Relaxed structures: SnSiGe2

The Si and Sn atoms of SnSiGe2 were arranged in different patterns on the sites that they share. All patterns used one cell of 12 atoms with 6 of these sites, and the atoms and the lattice relaxed.

SnSiGe2 (P3m1), P3m1 order with 17% unlike pairs, relaxed in PBE (VASP):
{"group": "P3m1", "cell": {"a": 4.179, "c": 20.495}, "sites": [["Ge", "1a", 0, 0, 0.3561], ["Ge", "1a", 0, 0, 0.8942], ["Ge", "1b", "1/3", "2/3", 0.0478], ["Ge", "1b", "1/3", "2/3", 0.5363], ["Ge", "1c", "2/3", "1/3", 0.2018], ["Ge", "1c", "2/3", "1/3", 0.7155], ["Si", "1a", 0, 0, 0.0121], ["Si", "1b", "1/3", "2/3", 0.1665], ["Si", "1c", "2/3", "1/3", 0.3206], ["Sn", "1a", 0, 0, 0.4873], ["Sn", "1b", "1/3", "2/3", 0.6664], ["Sn", "1c", "2/3", "1/3", 0.8454]]}

SnSiGe2 (R3m), relaxed in PBE (VASP):
{"group": "R3m", "cell": {"a": 4.178, "c": 20.474}, "sites": [["Ge", "3a", 0, 0, 0.3804], ["Ge", "3a", 0, 0, 0.8938], ["Si", "3a", 0, 0, 0.0117], ["Sn", "3a", 0, 0, 0.5115]]}

SnSiGe2 (P3m1), P3m1 order with 33% unlike pairs, relaxed in PBE (VASP):
{"group": "P3m1", "cell": {"a": 4.178, "c": 20.49}, "sites": [["Ge", "1a", 0, 0, 0.3856], ["Ge", "1a", 0, 0, 0.8979], ["Ge", "1b", "1/3", "2/3", 0.0513], ["Ge", "1b", "1/3", "2/3", 0.5645], ["Ge", "1c", "2/3", "1/3", 0.2055], ["Ge", "1c", "2/3", "1/3", 0.7181], ["Si", "1a", 0, 0, 0.0156], ["Si", "1b", "1/3", "2/3", 0.1701], ["Si", "1b", "1/3", "2/3", 0.6824], ["Sn", "1a", 0, 0, 0.5155], ["Sn", "1c", "2/3", "1/3", 0.3366], ["Sn", "1c", "2/3", "1/3", 0.8491]]}
